CuTaRuCo5 (Pmm2)

CuTaRuCo5 was derived from TiTaRuCo5 (Pmm2; itself made from TaCo3 by substitution) by replacing Ti by Cu.

The geometry is from PBEsol (VASP, 500 eV cutoff) under symmetry constraints. Values from the machine-learned potential MACE-MPA-0 follow a separate relaxation.

Computing times, on virtual CPUs of a shared Intel Xeon server
Method | k-points | One run
PBEsol (VASP) | 11×11×6 | 2.5 min on 12 CPUs
MACE-MPA-0 | n/a | under 1 s on 1 CPU
One run is the wall time to compute the 8-atom cell from scratch, at fixed geometry with those k-points, plus any analysis of its bands, orbitals and charges, which differs between methods.

The density of states is a broadened average over interpolated bands, and can be 20% or more from the value at the Fermi level itself. The spins were started parallel, and another order may lie lower.

The crystal is orthorhombic (Pmm2). Its primitive cell in extended XYZ format, in Å:
8
Lattice="0 3.6172 0 0 0 3.6035 7.1751 0 0" pbc="T T T"
Cu 3.538 0 0
Co 5.297 0 1.802
Co 0.06 1.809 1.802
Co 1.872 0 1.802
Co 1.869 1.809 0
Co 3.517 1.809 1.802
Ru 5.309 1.809 0
Ta 0.062 0 0

At 0 K, MACE-MPA-0 finds a vibration that is very soft or unstable. In PBEsol it is unstable against its elements.

Formation energy (eV/atom): PBEsol gives 0.030, MACE-MPA-0 gives 0.022
Spin moment per atom (μB): PBEsol gives 0.84
Volume per atom (Å³): PBEsol gives 11.69, MACE-MPA-0 gives 12.20
Bulk modulus (GPa): MACE-MPA-0 gives 196
Density of states at E_F (states/eV per atom): PBEsol gives 1.23

It has no band gap in PBEsol, and the states at the Fermi level are mainly Co d. Local-orbital PBEsol in the program CP2K has no result, as it didn't converge within the allowed steps.